Relaxed structures: PbCdSeTe

In PbCdSeTe, every Cd atom was replaced by Mg or Zn. Each began in the structure of PbCdSeTe, and the atoms and the lattice relaxed within its symmetry.

PbCdSeTe (P3m1), relaxed in r2SCAN+rVV10 (VASP):
{"group": "P3m1", "cell": {"a": 4.649, "c": 7.95}, "sites": [["Cd", "1a", 0, 0, 0.5136], ["Pb", "1c", "2/3", "1/3", 0.9891], ["Se", "1a", 0, 0, 0.8495], ["Te", "1c", "2/3", "1/3", 0.3996]]}

PbMgSeTe (P3m1), relaxed in r2SCAN+rVV10 (VASP):
{"group": "P3m1", "cell": {"a": 4.642, "c": 7.766}, "sites": [["Mg", "1a", 0, 0, 0.5136], ["Pb", "1c", "2/3", "1/3", 0.9877], ["Se", "1a", 0, 0, 0.8446], ["Te", "1c", "2/3", "1/3", 0.4058]]}

PbZnSeTe (P3m1), unstable to distortion according to a learned potential, relaxed in PBE (VASP):
{"group": "P3m1", "cell": {"a": 4.411, "c": 8.256}, "sites": [["Pb", "1c", "2/3", "1/3", 0.994], ["Se", "1a", 0, 0, 0.8259], ["Te", "1c", "2/3", "1/3", 0.416], ["Zn", "1a", 0, 0, 0.5158]]}

PbZnSeTe (P3m1), unstable to distortion according to a learned potential, relaxed in r2SCAN+rVV10 (VASP):
{"group": "P3m1", "cell": {"a": 4.316, "c": 8.232}, "sites": [["Pb", "1c", "2/3", "1/3", 0.9955], ["Se", "1a", 0, 0, 0.8227], ["Te", "1c", "2/3", "1/3", 0.4164], ["Zn", "1a", 0, 0, 0.5171]]}

PbZnSeTe (P3m1), held on the lattice of PbCdSeTe, relaxed in PBE (VASP):
{"group": "P3m1", "cell": {"a": 4.741, "c": 7.963}, "sites": [["Pb", "1c", "2/3", "1/3", 0.983], ["Se", "1a", 0, 0, 0.8363], ["Te", "1c", "2/3", "1/3", 0.4169], ["Zn", "1a", 0, 0, 0.5154]]}

PbZnSeTe (P3m1), held on the lattice of PbCdSeTe, relaxed in r2SCAN+rVV10 (VASP):
{"group": "P3m1", "cell": {"a": 4.65, "c": 7.949}, "sites": [["Pb", "1c", "2/3", "1/3", 0.9847], ["Se", "1a", 0, 0, 0.8326], ["Te", "1c", "2/3", "1/3", 0.4193], ["Zn", "1a", 0, 0, 0.5151]]}
